Sr3Cd2SnGe (C2/m)

This crystal was modelled from Sr3Al2SnGe (Imm2) by replacing Al by Cd, then rearranging the Ge and Sn atoms into a pattern of space group C2/m.

Structure relaxed by r2SCAN in the program VASP. Also run on that structure: GAM (VASP). Relaxed separately: PBEsol (VASP) and the machine-learned potential PET-OMat-S.

Computing times, on virtual CPUs of a shared Intel Xeon server
Method | k-points | One run
r2SCAN (VASP) | 5×5×5 | 9 min on 16 CPUs
PBEsol (VASP) | 5×5×5 | 4.7 min on 16 CPUs
GAM (VASP) | 5×5×5 | 21 min on 8 CPUs
PET-OMat-S | n/a | under 1 s on 1 CPU
One run is the wall time to compute the 14-atom cell from scratch, at fixed geometry with those k-points, plus any analysis of its bands, orbitals and charges, which differs between methods.

GAM is a nonseparable gradient functional of the Minnesota family, made for molecules, including those with transition metals. The density of states is a broadened average over interpolated bands, and can be 20% or more from the value at the Fermi level itself. The k-mesh alone can make changes of about 3% in the density of states, so its trend here is hardly resolved.

Method | Formation energy (eV/atom) | Volume per atom (Å³) | Bulk modulus (GPa) | Density of states within 0.4 eV of E_F (states/eV per atom)
r2SCAN | −0.565 | 32.14 | n/a | 0.47
PBEsol | −0.489 | 31.06 | n/a | 0.57
PET-OMat-S | −0.474 | 32.55 | 30 | n/a
GAM | n/a | n/a | n/a | 0.63

It has no band gap in r2SCAN.

At 0 K, PET-OMat-S finds no imaginary vibration in a supercell of 56 atoms.

Monoclinic, C2/m (No. 12), with a = 6.745 Å, b = 19.812 Å, c = 6.740 Å, β = 92.3°
Cd 8j (0.240, 0.0695, 0.236)
Ge 4g (0, 0.1441, 0)
Sn 4h (0, 0.3577, 1/2)
Sr 4g (0, 0.3120, 0), 4h (0, 0.1839, 1/2), 4i (0.254, 0, 0.746)